Relaxed structures: HfWO4

In HfWO4, a fraction x of the Hf atoms was replaced by Ti. Every composition used one cell of 12 atoms with 2 of these sites, and the atoms and the lattice relaxed.

HfTiW2O8 (Cm), relaxed in PBEsol (VASP):
{"group": "Cm", "cell": {"a": 12.595, "b": 3.969, "c": 6.534, "beta": 110.03}, "sites": [["Hf", "2a", 0.0981, 0, 0.2244], ["O", "2a", 0.0605, 0, 0.865], ["O", "2a", 0.1317, 0.5, 0.1932], ["O", "2a", 0.1391, 0, 0.5347], ["O", "2a", 0.2338, 0.5, 0.8148], ["O", "2a", 0.2739, 0, 0.1891], ["O", "2a", 0.3582, 0.5, 0.4778], ["O", "2a", 0.3672, 0, 0.8099], ["O", "2a", 0.4331, 0.5, 0.1219], ["Ti", "2a", 0.4021, 0.5, 0.7676], ["W", "2a", 0.2149, 0, 0.8389], ["W", "2a", 0.2875, 0.5, 0.1628]]}

TiWO4 (C2/m), relaxed in r2SCAN (VASP):
{"group": "C2/m", "cell": {"a": 12.438, "b": 3.944, "c": 6.417, "beta": 109.8}, "sites": [["O", "4i", 0.0607, 0, 0.8569], ["O", "4i", 0.1287, 0.5, 0.1817], ["O", "4i", 0.1436, 0, 0.5121], ["O", "4i", 0.2235, 0.5, 0.8148], ["Ti", "4i", 0.0969, 0, 0.2129], ["W", "4i", 0.2109, 0, 0.8224]]}

TiWO4 (C2/m), relaxed in PBEsol (VASP):
{"group": "C2/m", "cell": {"a": 12.27, "b": 3.953, "c": 6.362, "beta": 109.43}, "sites": [["O", "4i", 0.0588, 0, 0.8489], ["O", "4i", 0.1242, 0.5, 0.1731], ["O", "4i", 0.1486, 0, 0.5082], ["O", "4i", 0.2199, 0.5, 0.8155], ["Ti", "4i", 0.0999, 0, 0.2043], ["W", "4i", 0.2111, 0, 0.8178]]}
